Relaxed structures: La2GaTe

The crystal structure of La2GaTe was changed from Cmcm to R-3m or P4/mmm. The composition was held, and the atoms and the lattice relaxed within each structure's symmetry.

La2GaTe (Cmcm), relaxed in PBEsol (our DFT code):
{"group": "Cmcm", "cell": {"a": 4.581, "b": 24.189, "c": 4.352}, "sites": [["Ga", "4c", 0, 0.4651, 0.75], ["La", "4c", 0, 0.0613, 0.75], ["La", "4c", 0, 0.3245, 0.75], ["Te", "4c", 0, 0.1923, 0.75]]}

La2GaTe (Cmcm), relaxed in N12 (VASP):
{"group": "Cmcm", "cell": {"a": 4.589, "b": 24.265, "c": 4.346}, "sites": [["Ga", "4c", 0, 0.466, 0.75], ["La", "4c", 0, 0.0626, 0.75], ["La", "4c", 0, 0.3271, 0.75], ["Te", "4c", 0, 0.194, 0.75]]}

La2GaTe (Cmcm), relaxed in HSE06 (our DFT code):
{"group": "Cmcm", "cell": {"a": 4.649, "b": 24.473, "c": 4.407}, "sites": [["Ga", "4c", 0, 0.465, 0.75], ["La", "4c", 0, 0.0616, 0.75], ["La", "4c", 0, 0.3249, 0.75], ["Te", "4c", 0, 0.1922, 0.75]]}

La2GaTe (Cmcm), relaxed in AM05 (SIESTA):
{"group": "Cmcm", "cell": {"a": 4.592, "b": 24.337, "c": 4.363}, "sites": [["Ga", "4c", 0, 0.4651, 0.75], ["La", "4c", 0, 0.062, 0.75], ["La", "4c", 0, 0.3264, 0.75], ["Te", "4c", 0, 0.1933, 0.75]]}

La2GaTe (R-3m), relaxed in PBEsol (our DFT code):
{"group": "R-3m", "cell": {"a": 4.299, "c": 23.473}, "sites": [["Ga", "3a", 0, 0, 0], ["La", "6c", 0, 0, 0.2527], ["Te", "3b", 0, 0, 0.5]]}

La2GaTe (R-3m), relaxed in N12 (VASP):
{"group": "R-3m", "cell": {"a": 4.267, "c": 23.903}, "sites": [["Ga", "3a", 0, 0, 0], ["La", "6c", 0, 0, 0.2524], ["Te", "3b", 0, 0, 0.5]]}

La2GaTe (R-3m), relaxed in HSE06 (our DFT code):
{"group": "R-3m", "cell": {"a": 4.349, "c": 23.903}, "sites": [["Ga", "3a", 0, 0, 0], ["La", "6c", 0, 0, 0.2528], ["Te", "3b", 0, 0, 0.5]]}

La2GaTe (R-3m), relaxed in AM05 (SIESTA):
{"group": "R-3m", "cell": {"a": 4.312, "c": 23.577}, "sites": [["Ga", "3a", 0, 0, 0], ["La", "6c", 0, 0, 0.2532], ["Te", "3b", 0, 0, 0.5]]}

La2GaTe (P4/mmm), relaxed in PBEsol (our DFT code):
{"group": "P4/mmm", "cell": {"a": 4.458, "c": 6.298}, "sites": [["Ga", "1b", 0, 0, 0.5], ["La", "1a", 0, 0, 0], ["La", "1d", 0.5, 0.5, 0.5], ["Te", "1c", 0.5, 0.5, 0]]}

La2GaTe (P4/mmm), relaxed in N12 (VASP):
{"group": "P4/mmm", "cell": {"a": 4.459, "c": 6.323}, "sites": [["Ga", "1b", 0, 0, 0.5], ["La", "1a", 0, 0, 0], ["La", "1d", 0.5, 0.5, 0.5], ["Te", "1c", 0.5, 0.5, 0]]}

La2GaTe (P4/mmm), relaxed in HSE06 (our DFT code):
{"group": "P4/mmm", "cell": {"a": 4.518, "c": 6.387}, "sites": [["Ga", "1b", 0, 0, 0.5], ["La", "1a", 0, 0, 0], ["La", "1d", 0.5, 0.5, 0.5], ["Te", "1c", 0.5, 0.5, 0]]}

La2GaTe (P4/mmm), relaxed in AM05 (SIESTA):
{"group": "P4/mmm", "cell": {"a": 4.475, "c": 6.318}, "sites": [["Ga", "1b", 0, 0, 0.5], ["La", "1a", 0, 0, 0], ["La", "1d", 0.5, 0.5, 0.5], ["Te", "1c", 0.5, 0.5, 0]]}
